Relaxed structures: Pb3Zr2TiO9

Biaxial strain was applied to Pb3Zr2TiO9 in the (010) plane. Positive strain is tensile. Indices refer to the conventional cell of the ordered crystal (Pm). The atoms and the rest of the lattice relaxed, so that the only stress is the imposed one.

Pb3Zr2TiO9 (Pm), relaxed in r2SCAN (VASP):
{"group": "Pm", "cell": {"a": 4.242, "b": 4.074, "c": 12.223, "beta": 91.06}, "sites": [["O", "1a", 0.5606, 0, 0.8219], ["O", "1a", 0.5638, 0, 0.1442], ["O", "1a", 0.5697, 0, 0.4881], ["O", "1b", 0.0287, 0.5, 0.1463], ["O", "1b", 0.032, 0.5, 0.4862], ["O", "1b", 0.0642, 0.5, 0.821], ["O", "1b", 0.5619, 0.5, 0.3246], ["O", "1b", 0.567, 0.5, 0.9799], ["O", "1b", 0.5736, 0.5, 0.6681], ["Pb", "1a", 0.9365, 0, 0.9984], ["Pb", "1a", 0.9392, 0, 0.6847], ["Pb", "1a", 0.9411, 0, 0.3427], ["Ti", "1b", 0.4836, 0.5, 0.8287], ["Zr", "1b", 0.4981, 0.5, 0.1581], ["Zr", "1b", 0.501, 0.5, 0.5001]]}

Pb3Zr2TiO9 (Pm), relaxed in PBE (CP2K):
{"group": "Pm", "cell": {"a": 4.37, "b": 4.091, "c": 12.176, "beta": 90.54}, "sites": [["O", "1a", 0.5667, 0, 0.8248], ["O", "1a", 0.5736, 0, 0.1518], ["O", "1a", 0.5745, 0, 0.4943], ["O", "1b", 0.0389, 0.5, 0.1533], ["O", "1b", 0.0393, 0.5, 0.492], ["O", "1b", 0.0774, 0.5, 0.8243], ["O", "1b", 0.5664, 0.5, 0.3256], ["O", "1b", 0.5744, 0.5, 0.9822], ["O", "1b", 0.5762, 0.5, 0.6686], ["Pb", "1a", 0.9245, 0, 0.6731], ["Pb", "1a", 0.9251, 0, 0.9904], ["Pb", "1a", 0.9283, 0, 0.3323], ["Ti", "1b", 0.4779, 0.5, 0.8269], ["Zr", "1b", 0.4887, 0.5, 0.1559], ["Zr", "1b", 0.4892, 0.5, 0.4975]]}

Pb3Zr2TiO9 (Pm), -1.6% biaxial strain in the (010) plane, relaxed in r2SCAN (VASP):
{"group": "Pm", "cell": {"a": 4.175, "b": 4.122, "c": 12.025, "beta": 91.06}, "sites": [["O", "1a", 0.5555, 0, 0.8224], ["O", "1a", 0.5606, 0, 0.1464], ["O", "1a", 0.5638, 0, 0.4894], ["O", "1b", 0.0265, 0.5, 0.1469], ["O", "1b", 0.0287, 0.5, 0.4874], ["O", "1b", 0.0574, 0.5, 0.8218], ["O", "1b", 0.5641, 0.5, 0.325], ["O", "1b", 0.5698, 0.5, 0.9804], ["O", "1b", 0.575, 0.5, 0.6689], ["Pb", "1a", 0.9411, 0, 0.9966], ["Pb", "1a", 0.9436, 0, 0.6828], ["Pb", "1a", 0.9443, 0, 0.3406], ["Ti", "1b", 0.4844, 0.5, 0.8279], ["Zr", "1b", 0.5022, 0.5, 0.157], ["Zr", "1b", 0.504, 0.5, 0.4994]]}

Pb3Zr2TiO9 (Pm), -1.6% biaxial strain in the (010) plane, relaxed in PBEsol (Quantum ESPRESSO):
{"group": "Pm", "cell": {"a": 4.15, "b": 4.1, "c": 11.97, "beta": 91.13}, "sites": [["O", "1a", 0.5532, 0, 0.8224], ["O", "1a", 0.5608, 0, 0.1459], ["O", "1a", 0.5646, 0, 0.4894], ["O", "1b", 0.0256, 0.5, 0.1463], ["O", "1b", 0.0279, 0.5, 0.4867], ["O", "1b", 0.0551, 0.5, 0.8221], ["O", "1b", 0.5641, 0.5, 0.3251], ["O", "1b", 0.5699, 0.5, 0.9806], ["O", "1b", 0.5759, 0.5, 0.6689], ["Pb", "1a", 0.9427, 0, 0.9969], ["Pb", "1a", 0.9447, 0, 0.6833], ["Pb", "1a", 0.946, 0, 0.3409], ["Ti", "1b", 0.4837, 0.5, 0.8281], ["Zr", "1b", 0.5024, 0.5, 0.1571], ["Zr", "1b", 0.5044, 0.5, 0.4996]]}

Pb3Zr2TiO9 (Pm), -0.8% biaxial strain in the (010) plane, relaxed in r2SCAN (VASP):
{"group": "Pm", "cell": {"a": 4.209, "b": 4.098, "c": 12.123, "beta": 91.06}, "sites": [["O", "1a", 0.5581, 0, 0.8221], ["O", "1a", 0.5623, 0, 0.1453], ["O", "1a", 0.5668, 0, 0.4888], ["O", "1b", 0.0276, 0.5, 0.1466], ["O", "1b", 0.0302, 0.5, 0.4868], ["O", "1b", 0.0608, 0.5, 0.8214], ["O", "1b", 0.5629, 0.5, 0.3249], ["O", "1b", 0.5684, 0.5, 0.9802], ["O", "1b", 0.5742, 0.5, 0.6685], ["Pb", "1a", 0.9388, 0, 0.9975], ["Pb", "1a", 0.9414, 0, 0.6838], ["Pb", "1a", 0.9427, 0, 0.3417], ["Ti", "1b", 0.484, 0.5, 0.8283], ["Zr", "1b", 0.5003, 0.5, 0.1575], ["Zr", "1b", 0.5026, 0.5, 0.4997]]}

Pb3Zr2TiO9 (Pm), -0.8% biaxial strain in the (010) plane, relaxed in PBEsol (Quantum ESPRESSO):
{"group": "Pm", "cell": {"a": 4.184, "b": 4.076, "c": 12.068, "beta": 91.13}, "sites": [["O", "1a", 0.5559, 0, 0.8221], ["O", "1a", 0.5626, 0, 0.1447], ["O", "1a", 0.5679, 0, 0.4887], ["O", "1b", 0.0266, 0.5, 0.146], ["O", "1b", 0.0294, 0.5, 0.4862], ["O", "1b", 0.0585, 0.5, 0.8216], ["O", "1b", 0.5627, 0.5, 0.3249], ["O", "1b", 0.5682, 0.5, 0.9803], ["O", "1b", 0.5748, 0.5, 0.6685], ["Pb", "1a", 0.9404, 0, 0.9976], ["Pb", "1a", 0.9424, 0, 0.6842], ["Pb", "1a", 0.9446, 0, 0.342], ["Ti", "1b", 0.4834, 0.5, 0.8285], ["Zr", "1b", 0.5007, 0.5, 0.1576], ["Zr", "1b", 0.5031, 0.5, 0.4999]]}

Pb3Zr2TiO9 (Pm), +0.8% biaxial strain in the (010) plane, relaxed in r2SCAN (VASP):
{"group": "Pm", "cell": {"a": 4.277, "b": 4.05, "c": 12.319, "beta": 91.06}, "sites": [["O", "1a", 0.5631, 0, 0.8216], ["O", "1a", 0.5655, 0, 0.1431], ["O", "1a", 0.5728, 0, 0.4874], ["O", "1b", 0.0301, 0.5, 0.1462], ["O", "1b", 0.0339, 0.5, 0.4858], ["O", "1b", 0.0676, 0.5, 0.8207], ["O", "1b", 0.5612, 0.5, 0.3244], ["O", "1b", 0.566, 0.5, 0.9796], ["O", "1b", 0.5731, 0.5, 0.6676], ["Pb", "1a", 0.934, 0, 0.9991], ["Pb", "1a", 0.9368, 0, 0.6854], ["Pb", "1a", 0.9392, 0, 0.3436], ["Ti", "1b", 0.4831, 0.5, 0.8292], ["Zr", "1b", 0.4955, 0.5, 0.1587], ["Zr", "1b", 0.499, 0.5, 0.5006]]}

Pb3Zr2TiO9 (Pm), +0.8% biaxial strain in the (010) plane, relaxed in PBEsol (Quantum ESPRESSO):
{"group": "Pm", "cell": {"a": 4.251, "b": 4.027, "c": 12.262, "beta": 91.13}, "sites": [["O", "1a", 0.5613, 0, 0.8216], ["O", "1a", 0.5658, 0, 0.1425], ["O", "1a", 0.5745, 0, 0.4873], ["O", "1b", 0.0288, 0.5, 0.1457], ["O", "1b", 0.0331, 0.5, 0.4852], ["O", "1b", 0.0654, 0.5, 0.821], ["O", "1b", 0.5608, 0.5, 0.3245], ["O", "1b", 0.5654, 0.5, 0.9799], ["O", "1b", 0.5733, 0.5, 0.6676], ["Pb", "1a", 0.9355, 0, 0.9992], ["Pb", "1a", 0.9376, 0, 0.6857], ["Pb", "1a", 0.9412, 0, 0.3437], ["Ti", "1b", 0.4825, 0.5, 0.8295], ["Zr", "1b", 0.496, 0.5, 0.1588], ["Zr", "1b", 0.4998, 0.5, 0.5008]]}

Pb3Zr2TiO9 (Pm), +1.6% biaxial strain in the (010) plane, relaxed in r2SCAN (VASP):
{"group": "Pm", "cell": {"a": 4.311, "b": 4.026, "c": 12.417, "beta": 91.06}, "sites": [["O", "1a", 0.5655, 0, 0.8213], ["O", "1a", 0.5671, 0, 0.1421], ["O", "1a", 0.5757, 0, 0.4867], ["O", "1b", 0.0317, 0.5, 0.146], ["O", "1b", 0.036, 0.5, 0.4853], ["O", "1b", 0.0709, 0.5, 0.8205], ["O", "1b", 0.5606, 0.5, 0.3241], ["O", "1b", 0.565, 0.5, 0.9793], ["O", "1b", 0.5726, 0.5, 0.6671], ["Pb", "1a", 0.9316, 0, 0.9998], ["Pb", "1a", 0.9345, 0, 0.6861], ["Pb", "1a", 0.9374, 0, 0.3445], ["Ti", "1b", 0.4825, 0.5, 0.8298], ["Zr", "1b", 0.493, 0.5, 0.1595], ["Zr", "1b", 0.4969, 0.5, 0.5011]]}

Pb3Zr2TiO9 (Pm), +1.6% biaxial strain in the (010) plane, relaxed in PBEsol (Quantum ESPRESSO):
{"group": "Pm", "cell": {"a": 4.285, "b": 4.003, "c": 12.359, "beta": 91.13}, "sites": [["O", "1a", 0.5638, 0, 0.8213], ["O", "1a", 0.5676, 0, 0.1415], ["O", "1a", 0.5778, 0, 0.4866], ["O", "1b", 0.0302, 0.5, 0.1455], ["O", "1b", 0.0351, 0.5, 0.4848], ["O", "1b", 0.0686, 0.5, 0.8207], ["O", "1b", 0.56, 0.5, 0.3242], ["O", "1b", 0.5641, 0.5, 0.9795], ["O", "1b", 0.5726, 0.5, 0.667], ["Pb", "1a", 0.9332, 0, 0.9999], ["Pb", "1a", 0.9352, 0, 0.6864], ["Pb", "1a", 0.9396, 0, 0.3445], ["Ti", "1b", 0.4819, 0.5, 0.8301], ["Zr", "1b", 0.4935, 0.5, 0.1596], ["Zr", "1b", 0.4978, 0.5, 0.5013]]}

Pb3Zr2TiO9 (Pm), +1.6% biaxial strain in the (010) plane, relaxed in PBE (CP2K):
{"group": "Pm", "cell": {"a": 4.434, "b": 4.047, "c": 12.376, "beta": 90.61}, "sites": [["O", "1a", 0.5705, 0, 0.8241], ["O", "1a", 0.5795, 0, 0.1508], ["O", "1a", 0.5808, 0, 0.4932], ["O", "1b", 0.0441, 0.5, 0.1517], ["O", "1b", 0.0447, 0.5, 0.4896], ["O", "1b", 0.0833, 0.5, 0.8235], ["O", "1b", 0.5647, 0.5, 0.3253], ["O", "1b", 0.5704, 0.5, 0.9819], ["O", "1b", 0.574, 0.5, 0.6677], ["Pb", "1a", 0.9178, 0, 0.6753], ["Pb", "1a", 0.9195, 0, 0.9927], ["Pb", "1a", 0.9235, 0, 0.335], ["Ti", "1b", 0.4769, 0.5, 0.8276], ["Zr", "1b", 0.4852, 0.5, 0.1568], ["Zr", "1b", 0.4861, 0.5, 0.4978]]}

Pb3Zr2TiO9 (Pm), +1.6% biaxial strain in the (010) plane, other dimensions held, relaxed in r2SCAN (VASP):
{"group": "Pm", "cell": {"a": 4.311, "b": 4.074, "c": 12.417, "beta": 91.06}, "sites": [["O", "1a", 0.5654, 0, 0.1432], ["O", "1a", 0.5658, 0, 0.8215], ["O", "1a", 0.572, 0, 0.4873], ["O", "1b", 0.0334, 0.5, 0.1459], ["O", "1b", 0.0368, 0.5, 0.4855], ["O", "1b", 0.073, 0.5, 0.8203], ["O", "1b", 0.5622, 0.5, 0.324], ["O", "1b", 0.5671, 0.5, 0.9792], ["O", "1b", 0.5743, 0.5, 0.667], ["Pb", "1a", 0.9285, 0, 0.9998], ["Pb", "1a", 0.9316, 0, 0.6859], ["Pb", "1a", 0.9344, 0, 0.3446], ["Ti", "1b", 0.4834, 0.5, 0.8293], ["Zr", "1b", 0.4948, 0.5, 0.1589], ["Zr", "1b", 0.4982, 0.5, 0.5005]]}

Pb3Zr2TiO9 (Pm), +1.6% biaxial strain in the (010) plane, other dimensions held, relaxed in PBEsol (Quantum ESPRESSO):
{"group": "Pm", "cell": {"a": 4.285, "b": 4.051, "c": 12.359, "beta": 91.13}, "sites": [["O", "1a", 0.5634, 0, 0.8217], ["O", "1a", 0.5657, 0, 0.1427], ["O", "1a", 0.5742, 0, 0.4874], ["O", "1b", 0.032, 0.5, 0.1452], ["O", "1b", 0.0363, 0.5, 0.4848], ["O", "1b", 0.0704, 0.5, 0.8205], ["O", "1b", 0.562, 0.5, 0.324], ["O", "1b", 0.566, 0.5, 0.9794], ["O", "1b", 0.5743, 0.5, 0.667], ["Pb", "1a", 0.93, 0, 0], ["Pb", "1a", 0.9321, 0, 0.6864], ["Pb", "1a", 0.9367, 0, 0.3448], ["Ti", "1b", 0.4825, 0.5, 0.8296], ["Zr", "1b", 0.4957, 0.5, 0.1589], ["Zr", "1b", 0.4996, 0.5, 0.5006]]}
